MnHgTe2 (R-3m)

The starting structure is a calculated one from the Alexandria database (agm003192301).

Our DFT code relaxed the cell in PBEsol, with our DFT code's soft PAW datasets, plane waves to 420 eV, Gaussian smearing of 0.1 eV. That geometry also served for the hybrid HSE06 (our DFT code), r2SCAN (VASP) and the hybrid HSEsol (our DFT code).

Computing times, on virtual CPUs of a shared Intel Xeon server
Method | k-points | One run
PBEsol (our DFT code) | 10×10×10 | 2.1 min on 1 CPU
r2SCAN (VASP) | 10×10×10 | not given
HSEsol (our DFT code) | 6×6×6 | 88 s on 4 CPUs
HSE06 (our DFT code) | 10×10×10 | 94 s on 16 CPUs
PBEsol+DMFT (w2dynamics) | 10×10×10 | not given
One run is the wall time to compute the 4-atom cell from scratch, at fixed geometry with those k-points, plus any analysis of its bands, orbitals and charges, which differs between methods. DMFT's k-points and times are for primitive cells, which can have fewer atoms, and one run covers its bands and all the iterations of its loop.

The formation energy's elemental references include antiferromagnetic fcc Mn. HSE06 tends to make a metal's bands too wide and its moments too large, so a GGA is often nearer to measurement. HSEsol is HSE06's screened hybrid on PBEsol in place of PBE. The density of states is a broadened average over interpolated bands, and can be 20% or more from the value at the Fermi level itself. Bulk MnHgTe2 was computed with parallel spins. At its relaxed geometry under PBEsol, the lower of two antiparallel starts ends about 65 meV per magnetic atom higher, and no other order was tried.

Property | Method and value
Formation energy (eV/atom) | PBEsol gives −0.103
Spin moment per atom (μB) | PBEsol gives 0.78, HSE06 gives 0.83, r2SCAN gives 0.81, HSEsol gives 0.85
Volume per atom (Å³) | PBEsol gives 24.65
Bulk modulus (GPa) | PBEsol gives 37
Density of states at E_F (states/eV per atom) | PBEsol gives 0.47, HSE06 gives 0.29, r2SCAN gives 0.31
Shear modulus (GPa) | PBEsol gives 13
Debye temperature from elasticity (K) | PBEsol gives 143

It has no band gap in PBEsol, and the states at the Fermi level are mainly Mn d and Te p. It has none in HSE06 either. The machine-learned potential PET-OMat-S has no result, as it relaxes the parent to another structure. Dynamical mean-field theory (PBEsol+DMFT in w2dynamics; U = 6 eV and J = 0.76 eV on Mn d; a static U of 2 eV on Te p) describes the paramagnet at 600 K. Such results depend on U and J, and some true Mott insulators stay metals. The paramagnet is a bad metal, in which d electrons of Mn scatter too strongly to form quasiparticles, so it has no mass enhancement. It has unscreened d moments of up to 3.2 μB.

At 0 K, PBEsol finds no imaginary vibration at the zone centre.

The crystal is trigonal (R-3m). Its primitive cell in JSON:
{"lattice_angstrom": [[3.8004, 0.0, 0.0], [-1.9002, -3.2912, 0.0], [0.0, 2.1942, -7.8843]], "species": ["Mn", "Te", "Te", "Hg"], "fractional": [[0.5, 0.0, 0.5], [0.769, 0.538, 0.307], [0.231, 0.462, 0.693], [0.0, 0.0, 0.0]]}